Magnetic moments of Lu2CoSn4 (Cmcm)

The starting structure is that of Zr2CuSi4 (Cmcm), with Cu replaced by Co, Si replaced by Sn, and Zr replaced by Lu.

Method
VASP relaxed the atoms and the lattice in PBE, with PBE PAW potentials (Co, Sn_d, Lu_3), a 520 eV cutoff, Gaussian smearing of 0.1 eV and 6×6×1 k-points along the computed cell's own vectors. The spins are collinear and spin–orbit coupling is left out, so no moment has an orbital part. An atom's moment is the part within a sphere round it, so the atoms' moments needn't add up to the cell's. In a test, such moments on V to Ni lay typically 0.2 to 0.4 μB from measured ordered moments. In a test, a search of spin orders like the one below ended with antiparallel spins for three in four known antiferromagnets, and with parallel ones for seven in eight ferromagnets.

Computing times, on virtual CPUs of a shared Intel Xeon server
Method | k-points | Work | Runs | Total CPU time
PBE (VASP) | 6×6×1 | 1 cell of 28 atoms, relaxed | 8 | 40 h
A total includes any relaxation, mostly from another method's geometry, and further runs for band edges, spin states, other properties or references, whose cells and meshes can differ.

The PBE formation energy is against the pure elements, each relaxed by the same method, and has no fitted corrections. In a test on known compounds, such values lay typically 0.05 eV per atom from measured enthalpies, and over 0.18 in one case of ten. It doesn't show whether the crystal is stable against other compounds.

Results
Property | Method and value
Net spin moment of the 28-atom cell | PBE gives 0.01 μB
Formation energy | PBE gives −0.426 eV/atom
Volume | PBE gives 23.03 Å³ per atom

In PBE the state given has antiparallel spins that cancel, and no gap or one of under 0.1 eV. Its spins started with sizes of 2.5 μB on Co. The cell was doubled to hold this order. The crystal was first relaxed from a start with parallel spins, and two other patterns of signs were then tried at that geometry. The lower lay 2 meV per atom of Co below the first state, so it was relaxed in its turn and is the one given. The first had parallel spins, with a net moment of 2.41 μB for this cell. So small a difference leaves the true order open. The relaxation kept the symmetry of the atoms and their starting spins. Any distortions of under 0.02 Å were then averaged out.

Structure
The crystal is orthorhombic (Cmcm). Its 28-atom cell in extended XYZ format, in Å:
28
Lattice="0 0 -4.3426 -4.3655 0 0 0 34.0153 0" pbc="T T T"
Co -2.183 8.489 -3.257
Co 0 8.519 -1.086
Co 0 25.497 -3.257
Co -2.183 25.526 -1.086
Sn 0 15.94 -3.257
Sn -2.183 1.068 -1.086
Sn -2.183 3.973 -3.257
Sn 0 13.035 -1.086
Sn -2.183 12.973 -3.257
Sn 0 4.035 -1.086
Sn 0 7.093 -3.257
Sn -2.183 9.915 -1.086
Sn -2.183 32.947 -3.257
Sn 0 18.076 -1.086
Sn 0 20.98 -3.257
Sn -2.183 30.043 -1.086
Sn 0 29.981 -3.257
Sn -2.183 21.042 -1.086
Sn -2.183 24.1 -3.257
Sn 0 26.923 -1.086
Lu 0 10.486 -3.257
Lu -2.183 6.522 -1.086
Lu 0 1.536 -3.257
Lu -2.183 15.472 -1.086
Lu -2.183 27.493 -3.257
Lu 0 23.53 -1.086
Lu -2.183 18.543 -3.257
Lu 0 32.479 -1.086

Spin moments in μB, in the same order of atoms:
PBE: 0.71 0.71 −0.71 −0.71 0.00 0.00 0.00 0.00 0.00 0.00 −0.01 −0.01 0.00 0.00 0.00 0.00 0.00 0.00 0.01 0.01 −0.02 −0.02 0.00 0.00 0.02 0.02 0.00 0.00